Relaxed structures: CuCrO2

Hydrostatic pressure was applied to CuCrO2. The atoms and the lattice relaxed at each pressure.

CuCrO2 (Cmcm), at 1.5 GPa, spin-polarized, relaxed in PBEsol:
{"group": "Cmcm", "cell": {"a": 2.946, "b": 4.888, "c": 11.499}, "sites": [["Cr", "4a", 0, 0, 0], ["Cu", "4c", 0, 0.3417, 0.25], ["O", "8f", 0, 0.3405, 0.0907]]}

CuCrO2 (Cmcm), at 3 GPa, spin-polarized, relaxed in PBEsol:
{"group": "Cmcm", "cell": {"a": 2.934, "b": 4.854, "c": 11.507}, "sites": [["Cr", "4a", 0, 0, 0], ["Cu", "4c", 0, 0.3424, 0.25], ["O", "8f", 0, 0.341, 0.0911]]}

CuCrO2 (Cmcm), at 4.5 GPa, spin-polarized, relaxed in PBEsol:
{"group": "Cmcm", "cell": {"a": 2.923, "b": 4.82, "c": 11.514}, "sites": [["Cr", "4a", 0, 0, 0], ["Cu", "4c", 0, 0.343, 0.25], ["O", "8f", 0, 0.3416, 0.0914]]}

CuCrO2 (Cmcm), at 6 GPa, spin-polarized, relaxed in PBEsol:
{"group": "Cmcm", "cell": {"a": 2.911, "b": 4.788, "c": 11.522}, "sites": [["Cr", "4a", 0, 0, 0], ["Cu", "4c", 0, 0.3436, 0.25], ["O", "8f", 0, 0.3421, 0.0918]]}
